Relaxed structures: KTeOF3

The amount of In in KTeOF3 was varied, by putting it in place of one Te atom in cells of 48 and 24 atoms. In each cell the atoms and the lattice relaxed.

In substituting for Te in KTeOF3 (P21), 12.5% In, spin-polarized, relaxed in PBEsol (our DFT code):
48
Lattice="6.992 0.0147 -6.5577 -4.733 -0.0288 -8.8743 -5.8278 9.5385 -1.1449" pbc="T T T"
F -3.2 8.966 -15.949
Te 0.613 2.595 -14.567
F -0.97 2.917 -13.306
K -2.392 5.143 -13.344
F -0.924 7.767 -13.325
O 1.592 2.044 -13.164
K 3.37 0.352 -12.32
K -5.794 7.413 -11.932
O -4.058 9.514 -11.226
O -4.032 4.53 -11.144
F -1.554 0.391 -11.029
K 0.113 2.295 -10.887
F -1.438 5.375 -10.853
K 0.111 7.463 -10.86
O 1.42 4.549 -10.47
F -7.986 8.131 -10.433
F 4.442 0.487 -9.849
Te -3.15 0.216 -9.735
Te -3.095 5.001 -9.679
F -5.151 1.769 -9.471
F -2.253 8.092 -9.511
F -2.149 3.295 -9.428
F -5.029 6.648 -9.424
In 2.406 4.716 -8.666
Te 2.786 0.346 -8.632
F 3.586 3.028 -8.605
F -4.399 9.126 -8.39
F 0.85 2.124 -8.272
F -4.346 4.175 -8.255
F 1.038 6.441 -8.31
F -7.123 5.724 -8.188
Te -6.276 7.481 -8.006
F -1.399 1.126 -7.208
F -1.257 5.656 -7.163
Te -0.313 7.362 -6.87
F 1.683 4.308 -6.818
Te -0.414 2.766 -6.748
O -5.269 7.118 -6.553
F 4.395 0.926 -5.984
F -1.98 7.723 -5.755
K -3.637 5.247 -5.732
F -2.07 3.098 -5.543
O 0.551 6.901 -5.367
O 0.463 2.079 -5.339
K 2.057 0.122 -4.648
O -5.216 9.194 -3.397
K -1.012 2.646 -3.064
F -3.031 5.674 -2.984

In substituting for Te in KTeOF3 (P21), 12.5% In, spin-polarized, relaxed in HSE06 (our DFT code):
48
Lattice="7.0853 0.0224 -6.6212 -4.7853 -0.0339 -8.9486 -5.8911 9.9375 -1.1508" pbc="T T T"
F -3.074 9.274 -16.182
Te 0.616 2.665 -14.657
K -2.465 5.241 -13.478
O 1.608 2.035 -13.318
F -0.846 3.137 -13.34
K 3.328 0.214 -12.474
K -5.781 7.597 -12.005
O -4.108 9.808 -11.286
F -1.726 0.624 -11.229
O -4.093 4.71 -11.209
F -1.583 5.75 -11.015
K 0.18 2.308 -10.946
K 0.137 7.768 -10.94
F -7.923 8.703 -10.661
O 1.492 4.602 -10.498
F 4.399 0.546 -9.995
Te -3.198 0.243 -9.88
Te -3.121 5.194 -9.792
F -2.065 3.591 -9.637
F -2.18 8.548 -9.631
F -5.383 1.732 -9.498
F -5.176 6.853 -9.415
F 3.696 3.323 -8.761
Te 2.816 0.304 -8.738
In 2.499 4.968 -8.726
F -4.305 9.403 -8.508
F -4.255 4.251 -8.4
F 1.071 6.631 -8.334
F 0.72 2.026 -8.242
F -7.3 6.09 -8.216
Te -6.359 7.755 -8.046
F -1.559 1.339 -7.148
F -1.229 5.988 -7.149
F 1.781 4.433 -6.923
Te -0.246 7.629 -6.926
Te -0.42 2.85 -6.773
F -7.923 8.133 -6.791
O -5.345 7.349 -6.63
F 4.308 1.132 -5.956
K -3.706 5.399 -5.799
F -1.842 8.109 -5.815
F -1.961 3.377 -5.523
O 0.645 7.194 -5.453
O 0.45 2.122 -5.4
K 2.04 0.065 -4.726
O -5.276 9.543 -3.416
K -1.021 2.69 -3.067
F -3.155 6.088 -2.948

In substituting for Te in KTeOF3 (P21), 25% In, spin-polarized, relaxed in PBEsol (our DFT code) (doubtful):
24
Lattice="5.6303 -4.9554 1.1364 -5.7556 -5.0961 -1.0987 1.0655 -4.9893 -7.5943" pbc="T T T"
F 1.321 -5.529 -7.194
F -1.394 -9.046 -6.823
Te -0.387 -7.355 -6.813
Te -0.542 -12.137 -6.613
F 1.337 -10.524 -6.608
F 4.258 -8.658 -6.077
F -1.898 -6.691 -5.688
O 0.567 -7.694 -5.329
O 0.335 -12.873 -5.229
K 1.789 -4.924 -4.57
K 2.305 -9.437 -4.434
F 3.579 -6.79 -4.256
K -1.267 -7.861 -3.105
F -2.467 -4.212 -3.061
O 0.06 -5.665 -2.622
O 0.577 -9.946 -2.308
F 2.544 -4.332 -1.951
Te -4.106 -4.652 -1.94
K 4.76 -7.03 -1.806
F -3.208 -6.375 -1.785
In 1.082 -5.269 -0.877
F -0.09 -3.435 -0.657
F -0.273 -7.769 -0.502
F 2.469 -6.724 -0.453

In substituting for Te in KTeOF3 (P21), 25% In, spin-polarized, relaxed in r2SCAN (VASP):
24
Lattice="5.6983 -4.7624 1.1245 -5.7292 -4.801 -1.141 1.1278 -4.7994 -7.7795" pbc="T T T"
F 1.369 -5.228 -7.362
F -1.357 -8.665 -6.942
Te -0.401 -6.956 -6.945
Te -0.385 -11.538 -6.786
F 1.708 -10.05 -6.777
F 4.467 -8.343 -6.273
F -1.903 -6.444 -5.72
O 0.574 -12.324 -5.504
O 0.608 -7.295 -5.506
K 1.959 -4.796 -4.704
K 2.36 -9.023 -4.537
F 3.754 -6.661 -4.346
K -1.198 -7.388 -3.214
F -2.427 -4.278 -3.161
O 0.144 -5.087 -2.794
O 0.64 -9.515 -2.334
F 2.392 -3.934 -2.084
Te -4.057 -4.419 -1.997
K 5.042 -7.06 -1.888
F -3.288 -6.169 -1.703
In 1.084 -5.049 -0.952
F 2.573 -6.476 -0.833
F -0.224 -7.109 -0.656
F -0.253 -3.256 -0.525

In substituting for Te in KTeOF3 (P21), 25% In, spin-polarized, relaxed in HSE06 (our DFT code):
24
Lattice="5.7107 -5.1837 1.1439 -5.8791 -5.4 -1.2021 1.007 -5.3211 -7.7238" pbc="T T T"
F 1.529 -6.077 -7.272
F -1.623 -9.416 -7.108
F 1.343 -11.302 -6.93
Te -0.441 -7.908 -6.943
Te -0.668 -12.869 -6.793
F 3.977 -8.92 -5.887
F -1.85 -7.149 -5.793
O 0.447 -8.481 -5.519
O 0.202 -13.597 -5.419
K 1.823 -5.09 -4.664
K 2.115 -10.323 -4.6
F 3.795 -6.789 -4.275
K -1.286 -8.41 -3.16
O 0.262 -6.265 -2.61
O 0.472 -10.669 -2.354
F 2.907 -9.492 -2.142
Te -4.257 -5.028 -2.074
F 2.269 -4.113 -2.103
F -3.115 -6.563 -2.022
K 4.826 -7.494 -1.866
In 1.166 -5.385 -0.97
F -0.224 -3.752 -0.693
F -0.581 -8.557 -0.467
F 2.778 -6.535 -0.545
